Relaxed structures: V4GaS8

Films of V4GaS8 with (001) faces were cut to different thicknesses. Each has the bulk's composition, and bare surfaces. The in-plane lattice was held at the bulk's, and all atoms relaxed.

The (001) surface of V4GaS8 (F-43m), 9.7 Å film, spin-polarized, relaxed in PBE (GPAW):
26
Lattice="6.8957 0 0 0 6.8957 0 0 0 20.5223" pbc="T T F"
S 1.466 3.469 6.421
S 5.429 3.469 6.421
S 1.689 0.021 6.569
S 5.206 0.021 6.569
V 0 1.555 6.985
V 0 5.383 6.985
Ga 3.448 3.469 7.656
V 1.508 0.021 8.925
V 5.388 0.021 8.925
S 3.448 1.595 9.111
S 3.448 5.343 9.111
S 0 1.78 9.196
S 0 5.158 9.196
S 1.689 3.469 11.327
S 5.207 3.469 11.327
S 1.874 0.021 11.411
S 5.022 0.021 11.411
V 3.448 1.961 11.597
V 3.448 4.977 11.597
Ga 0 0.021 12.866
V 1.914 3.469 13.537
V 4.981 3.469 13.537
S 3.448 1.779 13.953
S 3.448 5.158 13.953
S 0 2.002 14.101
S 0 4.935 14.101

The (001) surface of V4GaS8 (F-43m), 14.6 Å film, spin-polarized, relaxed in PBE (GPAW):
39
Lattice="6.8957 0 0 0 6.8957 0 0 0 25.3854" pbc="T T F"
S 1.468 3.469 6.413
S 5.428 3.469 6.413
S 1.694 0.021 6.551
S 5.201 0.021 6.551
V 0 1.555 6.97
V 0 5.383 6.97
Ga 3.448 3.469 7.657
V 1.513 0.021 8.904
V 5.382 0.021 8.904
S 3.448 1.608 9.121
S 3.448 5.33 9.121
S 0 1.784 9.182
S 0 5.154 9.182
S 1.906 0.021 11.37
S 4.99 0.021 11.37
S 1.675 3.469 11.441
S 5.22 3.469 11.441
V 3.448 2.011 11.655
V 3.448 4.926 11.655
Ga 0 0.021 12.693
V 1.991 3.469 13.731
V 4.905 3.469 13.731
S 3.448 1.696 13.944
S 3.448 5.241 13.944
S 0 1.927 14.015
S 0 5.011 14.015
S 1.763 0.021 16.204
S 5.133 0.021 16.204
S 1.587 3.469 16.265
S 5.309 3.469 16.265
V 0 1.534 16.481
V 0 5.403 16.481
Ga 3.448 3.469 17.728
V 1.534 0.021 18.415
V 5.362 0.021 18.415
S 0 1.715 18.834
S 0 5.222 18.834
S 3.448 1.488 18.973
S 3.448 5.449 18.973
